Relaxed structures: Sc6Ru5Ge

Films of Sc6Ru5Ge with (001) faces were cut to different thicknesses. Each has the bulk's composition, and bare surfaces. Indices refer to the conventional cell of the ordered crystal (Immm). The in-plane lattice was held at the bulk's, and all atoms relaxed.

The (001) surface of Sc6Ru5Ge (Immm), 6.7 Å film, relaxed in r2SCAN:
12
Lattice="4.5151 0 0 0 6.5075 0 0 0 17.6001" pbc="T T F"
Sc 0 1.658 6.453
Sc 0 4.849 6.453
Ru 2.258 3.254 6.637
Ru 2.258 0 6.725
Ge 0 0 8.8
Sc 2.258 1.696 8.8
Ru 0 3.254 8.8
Sc 2.258 4.812 8.8
Ru 2.258 0 10.875
Ru 2.258 3.254 10.964
Sc 0 1.658 11.147
Sc 0 4.849 11.147

The (001) surface of Sc6Ru5Ge (Immm), 6.7 Å film, relaxed in PBEsol:
12
Lattice="4.4744 0 0 0 6.447 0 0 0 17.6001" pbc="T T F"
Sc 0 1.646 6.461
Sc 0 4.801 6.461
Ru 2.237 3.224 6.661
Ru 2.237 0 6.756
Ge 0 0 8.8
Sc 2.237 1.683 8.8
Ru 0 3.224 8.8
Sc 2.237 4.764 8.8
Ru 2.237 0 10.844
Ru 2.237 3.224 10.939
Sc 0 1.646 11.14
Sc 0 4.801 11.14

The (001) surface of Sc6Ru5Ge (Immm), 13.5 Å film, relaxed in r2SCAN:
24
Lattice="4.5151 0 0 0 6.5075 0 0 0 24.326" pbc="T T F"
Sc 0 1.642 6.438
Sc 0 4.865 6.438
Ru 2.258 3.254 6.594
Ru 2.258 0 6.726
Ru 0 3.254 8.739
Ge 0 0 8.798
Sc 2.258 1.705 8.777
Sc 2.258 4.802 8.777
Ru 2.258 0 10.99
Ru 2.258 3.254 11.043
Sc 0 1.668 11.093
Sc 0 4.84 11.093
Sc 2.258 1.586 13.233
Sc 2.258 4.921 13.233
Ru 0 0 13.283
Ru 0 3.254 13.336
Sc 0 1.548 15.549
Ge 2.258 3.254 15.528
Sc 0 4.959 15.549
Ru 2.258 0 15.587
Ru 0 3.254 17.6
Ru 0 0 17.732
Sc 2.258 1.612 17.888
Sc 2.258 4.896 17.888

The (001) surface of Sc6Ru5Ge (Immm), 13.5 Å film, relaxed in PBEsol:
24
Lattice="4.4744 0 0 0 6.447 0 0 0 24.326" pbc="T T F"
Sc 0 1.635 6.474
Sc 0 4.812 6.474
Ru 2.237 3.224 6.661
Ru 2.237 0 6.79
Ge 0 0 8.801
Sc 2.237 1.688 8.814
Ru 0 3.224 8.767
Sc 2.237 4.759 8.814
Ru 2.237 0 11.003
Sc 0 1.648 11.096
Ru 2.237 3.224 11.056
Sc 0 4.799 11.096
Sc 2.237 1.575 13.23
Sc 2.237 4.872 13.23
Ru 0 0 13.27
Ru 0 3.224 13.323
Sc 0 1.536 15.512
Ge 2.237 3.224 15.525
Sc 0 4.911 15.512
Ru 2.237 0 15.559
Ru 0 3.224 17.536
Ru 0 0 17.665
Sc 2.237 1.589 17.852
Sc 2.237 4.858 17.852

The (001) surface of Sc6Ru5Ge (Immm), 20.2 Å film, relaxed in r2SCAN:
36
Lattice="4.5151 0 0 0 6.5075 0 0 0 31.052" pbc="T T F"
Sc 0 1.645 6.407
Sc 0 4.862 6.407
Ru 2.258 3.254 6.581
Ru 2.258 0 6.719
Ge 0 0 8.744
Ru 0 3.254 8.722
Sc 2.258 1.706 8.757
Sc 2.258 4.802 8.757
Ru 2.258 0 10.968
Ru 2.258 3.254 11.023
Sc 0 1.665 11.064
Sc 0 4.842 11.064
Sc 2.258 1.579 13.206
Sc 2.258 4.929 13.206
Ru 0 0 13.255
Ru 0 3.254 13.321
Ru 2.258 0 15.526
Sc 0 1.531 15.526
Ge 2.258 3.254 15.526
Sc 0 4.976 15.526
Ru 0 3.254 17.731
Ru 0 0 17.797
Sc 2.258 1.579 17.846
Sc 2.258 4.929 17.846
Sc 0 1.665 19.988
Ru 2.258 3.254 20.029
Sc 0 4.842 19.988
Ru 2.258 0 20.084
Ge 0 0 22.308
Sc 2.258 1.706 22.295
Ru 0 3.254 22.33
Sc 2.258 4.802 22.295
Ru 2.258 0 24.333
Ru 2.258 3.254 24.471
Sc 0 1.645 24.645
Sc 0 4.862 24.645

The (001) surface of Sc6Ru5Ge (Immm), 20.2 Å film, relaxed in PBEsol:
36
Lattice="4.4744 0 0 0 6.447 0 0 0 31.052" pbc="T T F"
Sc 0 1.64 6.471
Sc 0 4.807 6.471
Ru 2.237 3.224 6.673
Ru 2.237 0 6.81
Ge 0 0 8.78
Sc 2.237 1.689 8.822
Ru 0 3.224 8.778
Sc 2.237 4.758 8.822
Ru 2.237 0 11.01
Sc 0 1.647 11.098
Ru 2.237 3.224 11.065
Sc 0 4.8 11.098
Sc 2.237 1.57 13.23
Sc 2.237 4.877 13.23
Ru 0 0 13.274
Ru 0 3.224 13.341
Ru 2.237 0 15.526
Sc 0 1.525 15.526
Ge 2.237 3.224 15.526
Sc 0 4.922 15.526
Ru 0 3.224 17.711
Ru 0 0 17.778
Sc 2.237 1.57 17.822
Sc 2.237 4.877 17.822
Ru 2.237 0 20.042
Sc 0 1.647 19.954
Ru 2.237 3.224 19.987
Sc 0 4.8 19.954
Sc 2.237 1.689 22.23
Sc 2.237 4.758 22.23
Ge 0 0 22.272
Ru 0 3.224 22.274
Ru 2.237 0 24.242
Ru 2.237 3.224 24.379
Sc 0 1.64 24.581
Sc 0 4.807 24.581
